Relaxed structures: W3Se3S2Te

In W3Se3S2Te, every W atom was replaced by Mo or Sn. Each began in the structure of W3Se3S2Te, and the atoms and the lattice relaxed within its symmetry.

W3Se3S2Te (Cm), relaxed in r2SCAN+D3(BJ) (VASP):
{"group": "Cm", "cell": {"a": 5.704, "b": 9.883, "c": 6.839, "beta": 106.94}, "sites": [["S", "4b", 0.25, 0.3331, 0.7598], ["Se", "2a", 0.2424, 0, 0.7434], ["Se", "4b", 0.4208, 0.333, 0.2511], ["Te", "2a", 0.431, 0, 0.2778], ["W", "2a", 0.4873, 0.5, 0.9923], ["W", "4b", 0.0019, 0.3287, 0.9915]]}

Mo3Se3S2Te (Cm), relaxed in r2SCAN+D3(BJ) (VASP):
{"group": "Cm", "cell": {"a": 5.709, "b": 9.891, "c": 6.777, "beta": 106.99}, "sites": [["Mo", "2a", 0.4869, 0.5, 0.9922], ["Mo", "4b", 0.0021, 0.3284, 0.9912], ["S", "4b", 0.2501, 0.3331, 0.7584], ["Se", "2a", 0.2427, 0, 0.7428], ["Se", "4b", 0.4207, 0.3329, 0.2527], ["Te", "2a", 0.4307, 0, 0.2786]]}

Mo3Se3S2Te (Cm), relaxed in rev-vdW-DF2 (VASP):
{"group": "Cm", "cell": {"a": 5.709, "b": 9.894, "c": 6.773, "beta": 107.04}, "sites": [["Mo", "2a", 0.4869, 0.5, 0.9919], ["Mo", "4b", 0.0019, 0.3285, 0.9908], ["S", "4b", 0.2492, 0.3331, 0.756], ["Se", "2a", 0.2411, 0, 0.7393], ["Se", "4b", 0.4219, 0.3329, 0.2558], ["Te", "2a", 0.4321, 0, 0.2818]]}

Sn3Se3S2Te (Cm), relaxed in r2SCAN+D3(BJ) (VASP):
{"group": "Cm", "cell": {"a": 6.617, "b": 11.461, "c": 6.247, "beta": 90.85}, "sites": [["S", "4b", 0.0573, 0.1669, 0.2363], ["Se", "2a", 0.0577, 0.5, 0.26], ["Se", "4b", 0.2174, 0.3336, 0.7551], ["Sn", "2a", 0.3862, 0.5, 0.0073], ["Sn", "4b", 0.3884, 0.1713, 0.0069], ["Te", "2a", 0.2176, 0, 0.7178]]}

Sn3Se3S2Te (Cm), relaxed in rev-vdW-DF2 (VASP):
{"group": "Cm", "cell": {"a": 6.685, "b": 11.574, "c": 6.112, "beta": 90.4}, "sites": [["S", "4b", 0.0558, 0.1673, 0.2454], ["Se", "2a", 0.0562, 0.5, 0.2703], ["Se", "4b", 0.2192, 0.3337, 0.7454], ["Sn", "2a", 0.386, 0.5, 0.008], ["Sn", "4b", 0.3886, 0.1717, 0.0067], ["Te", "2a", 0.2184, 0, 0.7084]]}

Sn3Se3S2Te (Cm), held on the lattice of W3Se3S2Te, relaxed in r2SCAN+D3(BJ) (VASP):
{"group": "Cm", "cell": {"a": 5.704, "b": 9.883, "c": 6.839, "beta": 106.94}, "sites": [["S", "4b", 0.3045, 0.3484, 0.7518], ["Se", "2a", 0.1944, 0, 0.5929], ["Se", "4b", 0.342, 0.307, 0.2751], ["Sn", "2a", 0.0478, 0, 0.0857], ["Sn", "4b", 0.472, 0.1456, 0.9335], ["Te", "2a", 0.0267, 0.5, 0.419]]}

Sn3Se3S2Te (Cm), held on the lattice of W3Se3S2Te, relaxed in rev-vdW-DF2 (VASP):
{"group": "Cm", "cell": {"a": 5.709, "b": 9.892, "c": 6.839, "beta": 106.96}, "sites": [["S", "4b", 0.3025, 0.3493, 0.7457], ["Se", "2a", 0.1922, 0, 0.5919], ["Se", "4b", 0.3485, 0.2958, 0.2895], ["Sn", "2a", 0.0375, 0, 0.0813], ["Sn", "4b", 0.4712, 0.1462, 0.9335], ["Te", "2a", 0.0321, 0.5, 0.4077]]}
